Monoclinic CoPtNi3Al3 from first principles

The starting structure is that of NiAl (Pm-3m), with 1/4 of the Al replaced by Pt and 1/4 of the Ni replaced by Co in one ordered arrangement.

Method
VASP relaxed the cell in PBEsol, with PBE PAW potentials (Al, Co, Ni, Pt), a 450 eV cutoff, Gaussian smearing of 0.1 eV. A copy was also relaxed with the machine-learned potential SevenNet-0.

Computing times, on virtual CPUs of a shared server
Method | k-points | One run
PBEsol (VASP) | 7×14×7 | 2.6 min on 6 CPUs
SevenNet-0 | n/a | under 1 s on 1 CPU
One run is the wall time to compute the 8-atom cell from scratch, at fixed geometry with those k-points, plus any analysis of its bands, orbitals and charges, which differs between methods.

The density of states is a broadened average over interpolated bands, and can be 20% or more from the value at the Fermi level itself. The properties listed below are for a state with no moment on Co or Ni. The k-mesh alone can make changes of about 3% in the density of states, so its trend here is hardly resolved.

Structure
data_CoPtNi3Al3
_symmetry_space_group_name_H-M 'Pm'
_symmetry_Int_Tables_number 6
_cell_length_a 6.266
_cell_length_b 2.769
_cell_length_c 6.271
_cell_angle_alpha 90
_cell_angle_beta 119.23
_cell_angle_gamma 90
loop_
_atom_site_label
_atom_site_fract_x
_atom_site_fract_y
_atom_site_fract_z
Al1 0.126 0.5 0.3719
Al2 0.8558 0.5 0.6349
Al3 0.3932 0.5 0.1169
Co1 0.4754 0 0.4746
Ni1 0.0317 0 0.0193
Ni2 0.777 0 0.282
Ni3 0.2169 0 0.7238
Pt1 0.624 0.5 0.8765

Stability
At 0 K, SevenNet-0 finds no imaginary vibration in a supercell of 16 atoms.

Properties
Property | PBEsol | SevenNet-0
Formation energy (eV/atom) | −0.557 | −0.626
Volume per atom (Å³) | 11.87 | 12.20
Bulk modulus (GPa) | n/a | 170
Density of states at E_F (states/eV per atom) | 0.59 | n/a

It has no band gap in PBEsol, and the states at the Fermi level are mainly Ni d and Co d. The force field EAM has no result, as it relaxes the parent to another structure.